Relaxed structures: BaCu2P4

In BaCu2P4, one P atom in 24 was replaced by O or As. All runs used one cell of 42 atoms, in which the atoms and the lattice relaxed.

BaCu2P4 (Fddd), relaxed in HSE06:
{"group": "Fddd", "origin": 2, "cell": {"a": 5.427, "b": 10.231, "c": 19.082}, "sites": [["Ba", "8b", 0.125, 0.125, 0.625], ["Cu", "16g", 0.125, 0.125, 0.0038], ["P", "32h", 0.0547, 0.3168, 0.0716]]}

O substituting for P in BaCu2P4 (Fddd), 1 in 24, relaxed in r2SCAN:
42
Lattice="-8.2304 5.168 -0.0541 -8.1367 -5.0194 -0.0487 0.1081 -5.0989 9.4505" pbc="T T T"
Ba -8.237 0.106 0.023
P -11.331 2.102 0.948
P -7.886 3.282 0.939
P -8.556 -3.043 0.989
P -5.107 -1.866 0.997
P -10.583 -1.817 0.968
P -5.89 1.971 1.062
Cu -8.159 -4.997 2.233
Cu -11.055 0.145 2.216
Cu -6.671 -2.814 2.259
Cu -5.221 0.025 2.257
Cu -9.654 2.819 2.338
Cu -12.274 -2.441 2.371
P -9.341 0.853 3.535
P -9.849 -5.508 3.678
P -6.399 -4.546 3.679
P -11.793 -4.3 3.704
P -12.667 -0.547 3.661
O -6.591 -0.877 4.136
Ba -9.238 -2.248 4.483
Ba -15.026 -2.539 4.59
Ba -4.048 -2.518 4.601
P -9.885 0.725 5.62
P -9.109 -5.597 5.719
P -12.567 -4.399 5.732
P -7.138 -4.433 5.727
P -6.375 -0.629 5.698
P -11.881 -0.498 5.688
Cu -12.222 -2.433 6.947
Cu -9.456 -7.578 6.955
Cu -6.689 -2.506 6.996
Cu -8.116 0.128 6.986
Cu -5.421 -5.052 7.12
Cu -10.815 -5.002 7.115
P -10.48 -3.045 8.337
P -8.478 -1.85 8.326
P -7.708 -8.153 8.363
P -11.18 -6.967 8.366
P -5.744 -6.974 8.376
P -5.044 -3.17 8.463
Ba -13.536 -4.985 9.289
Ba -2.606 -5.067 9.355

O substituting for P in BaCu2P4 (Fddd), 1 in 24, relaxed in PBEsol:
42
Lattice="-8.1426 5.0816 -0.0548 -8.0635 -4.9571 -0.0507 0.1021 -5.0231 9.3907" pbc="T T T"
Ba -8.157 0.092 0.003
P -7.794 3.219 0.934
P -8.471 -3.002 0.995
P -10.477 -1.806 0.962
P -5.052 -1.836 0.992
P -11.213 2.052 0.951
P -5.838 1.923 1.065
Cu -8.078 -4.933 2.216
Cu -10.929 0.123 2.194
Cu -6.621 -2.711 2.276
Cu -12.161 -2.421 2.349
Cu -5.24 0.005 2.293
Cu -9.541 2.748 2.322
P -9.205 0.797 3.498
P -9.754 -5.452 3.645
P -6.345 -4.467 3.647
P -12.538 -0.552 3.626
P -11.685 -4.254 3.662
O -6.531 -0.846 4.047
Ba -9.182 -2.26 4.47
Ba -14.88 -2.494 4.569
Ba -3.99 -2.495 4.574
P -6.317 -0.623 5.628
P -9.774 0.691 5.578
P -9.033 -5.533 5.691
P -7.073 -4.374 5.697
P -12.452 -4.349 5.688
P -11.755 -0.51 5.652
Cu -9.367 -7.491 6.909
Cu -6.63 -2.466 6.938
Cu -12.106 -2.416 6.901
Cu -8.032 0.104 6.943
Cu -5.362 -4.982 7.073
Cu -10.729 -4.944 7.073
P -7.639 -8.059 8.304
P -11.079 -6.885 8.298
P -5.694 -6.879 8.318
P -10.38 -3.012 8.278
P -8.397 -1.824 8.262
P -5.001 -3.125 8.399
Ba -2.589 -4.994 9.324
Ba -13.403 -4.924 9.254

O substituting for P in BaCu2P4 (Fddd), 1 in 24, relaxed in HSE06:
42
Lattice="-8.2093 5.1767 -0.0537 -8.1163 -5.0286 -0.0452 0.1048 -5.1107 9.5318" pbc="T T T"
Ba -8.219 0.106 0.015
P -11.323 2.12 0.932
P -7.849 3.264 0.938
P -8.552 -3.028 0.99
P -5.071 -1.874 0.972
P -10.53 -1.841 0.971
P -5.908 2.007 1.057
Cu -8.14 -5.012 2.25
Cu -11.021 0.161 2.239
Cu -6.641 -2.788 2.299
Cu -5.21 0.027 2.27
Cu -12.247 -2.438 2.405
Cu -9.64 2.805 2.371
P -9.29 0.835 3.59
P -9.842 -5.515 3.727
P -6.375 -4.558 3.729
P -12.649 -0.532 3.707
P -11.754 -4.312 3.761
O -6.574 -0.925 4.188
Ba -9.211 -2.248 4.524
Ba -4.039 -2.521 4.633
Ba -14.99 -2.532 4.652
P -9.08 -5.607 5.75
P -6.347 -0.639 5.734
P -11.838 -0.478 5.718
P -9.889 0.714 5.652
P -7.141 -4.45 5.757
P -12.555 -4.42 5.767
Cu -9.444 -7.598 7.018
Cu -12.191 -2.432 6.997
Cu -8.108 0.117 7.049
Cu -6.66 -2.522 7.059
Cu -5.409 -5.058 7.185
Cu -10.793 -5.017 7.183
P -10.438 -3.041 8.424
P -8.47 -1.881 8.416
P -7.685 -8.163 8.463
P -11.177 -6.999 8.467
P -5.751 -6.993 8.464
P -5.009 -3.169 8.565
Ba -2.587 -5.082 9.431
Ba -13.509 -4.992 9.366

As substituting for P in BaCu2P4 (Fddd), 1 in 24, relaxed in r2SCAN:
42
Lattice="-8.1873 5.1273 0.0008 -8.1683 -5.0972 0.0045 0.0063 -5.1157 9.5007" pbc="T T T"
Ba -8.173 0.018 0.014
P -8.564 -3.178 1.005
P -10.537 -1.921 1.041
P -5.094 -1.94 1.043
P -11.278 1.973 1.033
P -5.813 1.978 1.016
P -7.815 3.189 1.027
Cu -8.167 -5.103 2.319
Cu -10.944 0.021 2.322
Cu -5.34 0.056 2.257
Cu -6.795 -2.713 2.382
Cu -12.262 -2.537 2.442
Cu -9.559 2.617 2.433
P -9.896 -5.682 3.731
P -11.868 -4.467 3.742
P -6.437 -4.544 3.739
P -12.644 -0.611 3.74
As -7.172 -0.624 3.655
P -9.252 0.682 3.726
Ba -4.09 -2.553 4.734
Ba -15.001 -2.545 4.795
Ba -9.548 -2.531 4.797
P -9.163 -5.701 5.79
P -12.612 -4.483 5.801
P -7.179 -4.493 5.792
P -11.916 -0.586 5.801
P -6.416 -0.598 5.835
P -9.924 0.639 5.795
Cu -9.542 -7.64 7.072
Cu -6.801 -2.553 7.075
Cu -12.264 -2.535 7.078
Cu -10.882 -5.096 7.197
Cu -5.456 -5.097 7.195
Cu -8.181 0.02 7.185
P -7.808 -8.259 8.466
P -11.257 -7.03 8.482
P -5.809 -7.041 8.473
P -10.532 -3.153 8.477
P -5.072 -3.152 8.471
P -8.539 -1.934 8.469
Ba -13.624 -5.087 9.472
Ba -2.726 -5.115 9.468

As substituting for P in BaCu2P4 (Fddd), 1 in 24, relaxed in PBEsol:
42
Lattice="-8.1118 5.0497 -0.0008 -8.0941 -5.0217 0.0047 0.0065 -5.0408 9.4625" pbc="T T T"
Ba -8.098 0.018 0.016
P -8.489 -3.136 1.004
P -10.442 -1.892 1.041
P -5.051 -1.909 1.047
P -11.174 1.94 1.033
P -5.76 1.952 1.015
P -7.745 3.143 1.024
Cu -5.285 0.061 2.245
Cu -8.094 -5.026 2.307
Cu -10.845 0.019 2.308
Cu -6.738 -2.675 2.372
Cu -12.15 -2.502 2.433
Cu -9.47 2.578 2.42
As -7.1 -0.619 3.629
P -9.803 -5.599 3.71
P -6.38 -4.482 3.719
P -11.758 -4.396 3.725
P -12.525 -0.608 3.721
P -9.169 0.672 3.703
Ba -4.052 -2.517 4.709
Ba -14.863 -2.511 4.777
Ba -9.459 -2.494 4.779
P -9.08 -5.62 5.771
P -12.494 -4.417 5.785
P -7.113 -4.427 5.773
P -11.808 -0.58 5.783
P -6.358 -0.597 5.815
P -9.831 0.63 5.775
Cu -9.454 -7.527 7.043
Cu -12.151 -2.499 7.049
Cu -6.739 -2.52 7.046
Cu -10.78 -5.023 7.168
Cu -5.408 -5.021 7.168
Cu -8.106 0.017 7.154
P -7.737 -8.138 8.425
P -11.153 -6.925 8.444
P -5.754 -6.935 8.436
P -10.436 -3.111 8.437
P -5.026 -3.107 8.431
P -8.459 -1.905 8.426
Ba -13.5 -5.011 9.435
Ba -2.703 -5.043 9.431

As substituting for P in BaCu2P4 (Fddd), 1 in 24, relaxed in HSE06:
42
Lattice="-8.1675 5.1394 0.0026 -8.1499 -5.1113 0.0039 0.005 -5.1267 9.5657" pbc="T T T"
Ba -8.151 0.019 0.013
P -8.562 -3.169 1
P -5.062 -1.961 1.031
P -10.489 -1.942 1.032
P -11.27 1.992 1.023
P -5.817 2 1.012
P -7.777 3.176 1.02
Cu -8.152 -5.122 2.323
Cu -10.913 0.022 2.328
Cu -5.341 0.05 2.262
Cu -6.777 -2.708 2.41
Cu -12.231 -2.54 2.47
Cu -9.538 2.616 2.462
As -7.177 -0.611 3.702
P -9.893 -5.689 3.771
P -6.408 -4.565 3.777
P -11.831 -4.497 3.779
P -12.629 -0.595 3.783
P -9.208 0.664 3.771
Ba -4.083 -2.559 4.77
Ba -14.965 -2.55 4.825
Ba -9.534 -2.544 4.833
P -9.125 -5.703 5.812
P -12.599 -4.505 5.823
P -7.18 -4.517 5.813
P -11.87 -0.569 5.827
P -9.922 0.624 5.823
P -6.384 -0.582 5.86
Cu -9.52 -7.661 7.11
Cu -6.786 -2.56 7.114
Cu -12.235 -2.539 7.116
Cu -8.163 0.022 7.248
Cu -10.857 -5.107 7.255
Cu -5.445 -5.108 7.255
P -7.771 -8.262 8.54
P -5.815 -7.075 8.545
P -5.042 -3.143 8.545
P -8.537 -1.953 8.543
P -11.25 -7.062 8.556
P -10.488 -3.144 8.55
Ba -13.595 -5.1 9.54
Ba -2.72 -5.126 9.535
